ScMo2Al4 (I4/mmm)

The starting structure is a calculated one, made by putting other elements into a structure from the Materials Project or the Crystallography Open Database and relaxing it with the learned potential PET-OMat.

The geometry is from r2SCAN (our DFT code, 500 eV cutoff) under symmetry constraints. Single-point runs followed with the hybrid HSE06 (our DFT code). Values from PBEsol (our DFT code) and the machine-learned potential PET-OMAD-S follow a separate relaxation.

Computing times, on virtual CPUs of a shared AMD EPYC server
Method | k-points | One run
r2SCAN (our DFT code) | 9×9×9 | 33 s on 1 CPU
r2SCAN (VASP) | 9×9×9 | not given
PBEsol (our DFT code) | 9×9×9 | 30 s on 1 CPU
r2SCAN (our DFT code, second run) | 9×9×9 | 31 s on 1 CPU
HSE06 (our DFT code) | 9×9×9 | 28 s on 8 CPUs
PET-OMAD-S | n/a | under 1 s on 1 CPU
PBEsol+DMFT (w2dynamics) | 8×8×8 | not given
One run is the wall time to compute the 7-atom cell from scratch, at fixed geometry with those k-points, plus any analysis of its bands, orbitals and charges, which differs between methods. DMFT's k-points and times are for primitive cells, which can have fewer atoms, and one run covers its bands and all the iterations of its loop.

HSE06 tends to make a metal's bands too wide and its moments too large, so a GGA is often nearer to measurement. The density of states is a broadened average over interpolated bands, and can be 20% or more from the value at the Fermi level itself.

Property | r2SCAN | HSE06 | PBEsol | PET-OMAD-S
Formation energy (eV/atom) | −0.412 | n/a | −0.361 | −0.351
Volume per atom (Å³) | 16.50 | n/a | 16.30 | 16.29
Bulk modulus (GPa) | n/a | n/a | 144 | 131
Density of states at E_F (states/eV per atom) | 0.46 | 0.34 | 0.50 | n/a
Shear modulus (GPa) | n/a | n/a | 91 | 83
Debye temperature from elasticity (K) | n/a | n/a | 554 | 531
Highest phonon at Γ (cm⁻¹) | n/a | n/a | 427 | 412

It has no band gap in r2SCAN. It has none in HSE06 either. Dynamical mean-field theory (PBEsol+DMFT in w2dynamics; U = 3.2 eV and J = 0.53 eV on Mo d) describes the paramagnet at 600 K. Such results depend on U and J. The paramagnet is a Fermi liquid. It has a mass enhancement of 1.1 and no large unscreened d moment.

At 0 K, PBEsol finds no imaginary vibration at the zone centre.

The crystal is tetragonal (I4/mmm). Its primitive cell in JSON:
{"lattice_angstrom": [[-3.3028, 3.3028, 2.6464], [3.3028, -3.3028, 2.6464], [3.3028, 3.3028, -2.6464]], "species": ["Al", "Al", "Al", "Al", "Sc", "Mo", "Mo"], "fractional": [[0.3036, 0.3036, 0.6072], [0.6964, 0.6964, 0.3928], [0.3036, 0.6964, 0.0], [0.6964, 0.3036, 0.0], [0.0, 0.0, 0.0], [0.75, 0.25, 0.5], [0.25, 0.75, 0.5]]}